Relaxed structures: AgInSeTe

Films of AgInSeTe with (010) faces were cut to different thicknesses. Each has the bulk's composition, and bare surfaces. Indices refer to the conventional cell of the ordered crystal (Cc). On the tetragonal axes of the simpler crystal in which Ag and In aren't told apart, (010) is of the type {110}. The in-plane lattice was held at the bulk's, and all atoms relaxed.

AgInSeTe (Cc), relaxed in HSE06 (VASP):
{"group": "Cc", "cell": {"a": 8.973, "b": 8.978, "c": 7.57, "beta": 125.32}, "sites": [["Ag", "4a", 0.0009, 0.137, 0.9996], ["In", "4a", 0.4817, 0.1164, 0.0007], ["Se", "4a", 0.3675, 0.1194, 0.2501], ["Te", "4a", 0.3638, 0.3757, 0.7505]]}

AgInSeTe (Cc), relaxed in PBEsol (VASP):
{"group": "Cc", "cell": {"a": 8.835, "b": 8.834, "c": 7.528, "beta": 125.08}, "sites": [["Ag", "4a", 0.0018, 0.1364, 0.9999], ["In", "4a", 0.4807, 0.1161, 0.0005], ["Se", "4a", 0.3633, 0.1251, 0.2508], ["Te", "4a", 0.3681, 0.3797, 0.7497]]}

AgInSeTe (Cc), relaxed in r2SCAN (VASP):
{"group": "Cc", "cell": {"a": 8.945, "b": 8.95, "c": 7.571, "beta": 125.25}, "sites": [["Ag", "4a", 0.0012, 0.1372, 0.9996], ["In", "4a", 0.4813, 0.1163, 0.0007], ["Se", "4a", 0.366, 0.121, 0.2503], ["Te", "4a", 0.3654, 0.3773, 0.7504]]}

The (010) surface of AgInSeTe (Cc), 4.4 Å film, relaxed in HSE06 (VASP):
8
Lattice="7.699 0.0504 0 -2.3897 7.1833 0 0 0 15.4108" pbc="T T F"
Te 4.143 2.528 5.985
Se -0.926 6.275 6.813
In 6.148 3.859 7.206
Ag 3.965 0.29 7.517
Ag 2.77 3.882 7.894
In 7.343 0.267 8.205
Se 0.269 2.683 8.598
Te 2.948 6.12 9.426

The (010) surface of AgInSeTe (Cc), 4.4 Å film, relaxed in PBEsol (VASP):
8
Lattice="7.6339 0 0 -2.4162 7.13 0 0 0 15.4108" pbc="T T F"
Te 4.066 2.405 6.001
Se -0.926 6.284 6.841
In 6.02 3.829 7.245
Ag 3.974 0.224 7.537
Ag 2.766 3.789 7.874
In 7.228 0.264 8.165
Se 0.282 2.719 8.57
Te 2.858 5.97 9.41

The (010) surface of AgInSeTe (Cc), 4.4 Å film, relaxed in r2SCAN (VASP):
8
Lattice="7.6927 0.0339 0 -2.4031 7.1801 0 0 0 15.4108" pbc="T T F"
Te 4.113 2.472 5.959
Se -0.943 6.288 6.848
In 6.083 3.861 7.224
Ag 4.038 0.287 7.538
Ag 2.837 3.877 7.873
In 7.285 0.271 8.187
Se 0.259 2.698 8.563
Te 2.911 6.062 9.451

The (010) surface of AgInSeTe (Cc), 8.8 Å film, relaxed in HSE06 (VASP):
16
Lattice="7.699 0.0504 0 -2.3897 7.1833 0 0 0 19.8276" pbc="T T F"
Te 4.042 2.859 6.056
Se -1.092 6.284 6.614
Ag 3.579 0.395 7.065
In 6.241 3.846 7.243
Ag 2.972 3.411 8.554
In 0.122 0.084 8.71
Se 0.258 2.705 8.842
Te 2.839 6.269 8.823
Se 4.107 2.73 10.986
Te -1.01 6.244 11.005
In 3.972 0.109 11.118
Ag -0.878 3.386 11.274
In 2.392 3.821 12.585
Ag 7.429 0.421 12.762
Se 2.758 6.31 13.214
Te 0.192 2.834 13.771

The (010) surface of AgInSeTe (Cc), 8.8 Å film, relaxed in PBEsol (VASP):
16
Lattice="7.6339 0 0 -2.4162 7.13 0 0 0 19.8276" pbc="T T F"
Te 3.966 2.801 6.118
Se -1.11 6.265 6.649
Ag 3.48 0.431 7.22
In 6.157 3.787 7.35
Ag 2.991 3.307 8.611
In 0.106 0.07 8.759
Te 2.734 6.128 8.785
Se 0.309 2.695 8.889
Se 4.126 2.695 10.938
Te -1.083 6.128 11.043
In 3.923 0.07 11.069
Ag -0.826 3.307 11.216
In 2.34 3.787 12.477
Ag 7.297 0.431 12.608
Se 2.707 6.265 13.178
Te 0.149 2.801 13.71

The (010) surface of AgInSeTe (Cc), 8.8 Å film, relaxed in r2SCAN (VASP):
16
Lattice="7.6927 0.0339 0 -2.4031 7.1801 0 0 0 19.8276" pbc="T T F"
Te 4.031 2.856 6.036
Se -1.096 6.303 6.63
Ag 3.534 0.466 7.166
In 6.221 3.844 7.27
Ag 3.031 3.324 8.562
In 0.1 0.072 8.732
Se 0.275 2.703 8.846
Te 2.794 6.215 8.801
Se 4.121 2.72 10.981
Te -1.052 6.198 11.027
In 3.947 0.089 11.096
Ag -0.815 3.307 11.265
In 2.375 3.827 12.557
Ag 7.381 0.483 12.661
Se 2.75 6.32 13.198
Te 0.185 2.839 13.792

The (010) surface of AgInSeTe (Cc), 13.3 Å film, relaxed in HSE06 (VASP):
24
Lattice="7.699 0.0504 0 -2.3897 7.1833 0 0 0 24.2444" pbc="T T F"
Te 4 2.845 6
Se -1.103 6.338 6.64
Ag 3.605 0.412 7.124
In 6.185 3.889 7.158
Ag 2.959 3.409 8.498
In 0.102 0.145 8.727
Se 0.242 2.76 8.703
Te 2.851 6.258 8.876
Se 3.984 2.696 10.938
Ag -1.178 3.566 10.855
Te -1.049 6.357 11.055
In 3.995 0.079 11.172
In 2.8 3.671 13.072
Te 0.146 2.765 13.189
Se 2.789 6.287 13.306
Ag -2.373 7.158 13.39
Te 4.046 2.666 15.368
In -1.092 3.737 15.517
Se -0.952 6.352 15.541
Ag 1.764 7 15.746
In 7.38 0.297 17.087
Ag 2.41 4.004 17.12
Se 0.091 2.747 17.604
Te 2.805 6.436 18.244

The (010) surface of AgInSeTe (Cc), 13.3 Å film, relaxed in PBEsol (VASP):
24
Lattice="7.6339 0 0 -2.4162 7.13 0 0 0 24.2444" pbc="T T F"
Te 3.958 2.759 6.084
Se -1.121 6.325 6.748
Ag 3.511 0.447 7.339
In 6.085 3.839 7.351
Ag 2.991 3.316 8.552
In 0.086 0.16 8.831
Se 0.313 2.769 8.785
Te 2.755 6.119 8.9
Ag 6.425 3.56 10.77
Se 3.96 2.638 10.913
In 3.946 0.018 11.193
Te -1.14 6.274 11.164
Te 0.068 2.709 13.08
In 2.738 3.583 13.051
Se 2.752 6.203 13.332
Ag 5.216 7.125 13.474
Te 3.963 2.554 15.344
In -1.122 3.725 15.414
Se -0.895 6.334 15.459
Ag 1.783 6.881 15.693
In 7.293 0.274 16.893
Ag 2.303 4.012 16.905
Se 0.087 2.76 17.497
Te 2.75 6.324 18.16

The (010) surface of AgInSeTe (Cc), 13.3 Å film, relaxed in r2SCAN (VASP):
24
Lattice="7.6927 0.0339 0 -2.4031 7.1801 0 0 0 24.2444" pbc="T T F"
Te 4.002 2.833 5.982
Se -1.103 6.363 6.676
Ag 3.574 0.483 7.242
In 6.162 3.896 7.205
Ag 3.021 3.323 8.498
Se 0.27 2.773 8.707
In 0.084 0.155 8.758
Te 2.816 6.202 8.874
Ag -1.197 3.574 10.797
Se 3.98 2.668 10.929
Te -1.099 6.343 11.1
In 3.978 0.043 11.175
Te 0.103 2.753 13.145
In 2.776 3.633 13.07
Se 2.779 6.258 13.316
Ag -2.398 7.165 13.448
Te 4.018 2.612 15.37
In -1.118 3.745 15.486
Se -0.931 6.363 15.537
Ag 1.82 6.913 15.746
In 7.364 0.306 17.039
Ag 2.373 4.074 17.003
Se 0.099 2.773 17.568
Te 2.801 6.423 18.263
